Magnetic moments of Sr3VP3 (Cmce)

The starting structure is that of Sr3AlAs3 (Cmce), with Al replaced by V, and As replaced by P.

Method
VASP relaxed the atoms and the lattice in PBE, with PBE PAW potentials (P, V_pv, Sr_sv), a 520 eV cutoff, Gaussian smearing of 0.1 eV and 4×4×2 k-points along the computed cell's own vectors. The spins are collinear and spin–orbit coupling is left out, so no moment has an orbital part. An atom's moment is the part within a sphere round it, so the atoms' moments needn't add up to the cell's. In a test, such moments on V to Ni lay typically 0.2 to 0.4 μB from measured ordered moments. In a test, a search of spin orders like the one below ended with antiparallel spins for three in four known antiferromagnets, and with parallel ones for seven in eight ferromagnets.

Computing times, on virtual CPUs of a shared server
Method | k-points | Work | Runs | Total CPU time
PBE (VASP) | 4×4×2 | 1 cell of 28 atoms, relaxed | 4 | 7.2 h
A total includes any relaxation, mostly from another method's geometry, and further runs for band edges, spin states, other properties or references, whose cells and meshes can differ.

The PBE formation energy is against the pure elements, each relaxed by the same method, and has no fitted corrections. In a test on known compounds, such values lay typically 0.05 eV per atom from measured enthalpies, and over 0.18 in one case of ten. It doesn't show whether the crystal is stable against other compounds.

Structure
The crystal is orthorhombic, Cmce (No. 64), with a = 18.462 Å, b = 6.507 Å, c = 12.432 Å. These and the sites are of the conventional cell, and the computed one has 28 atoms.

Element | Site | Position | Spin moment in PBE (μB)
P | 8f | 0, 0.2865, 0.4058 | −0.04
P | 16g | 0.1557, 0.1904, 0.1170 | −0.02
V | 8d | 0.0798, 0, 0 | 0.77
Sr | 8f | 0, 0.3379, 0.1603 | 0.01
Sr | 16g | 0.3238, 0.1869, 0.1329 | 0.02

Results
Net spin moment of the 28-atom cell: PBE gives 4.00 μB
Formation energy: PBE gives −0.942 eV/atom
Volume: PBE gives 26.67 Å³ per atom

In PBE the state given has parallel spins, and no gap or one of under 0.1 eV. Its spins started with sizes of 2.5 μB on V. The crystal was first relaxed from a start with parallel spins, and two other patterns of signs were then tried at that geometry. The first state is the one given. The nearest other had antiparallel spins that cancel, and lay 7 meV per atom of V above it. So small a difference leaves the true order open. The relaxation kept the symmetry of the atoms and their starting spins. Any distortions of under 0.02 Å were then averaged out.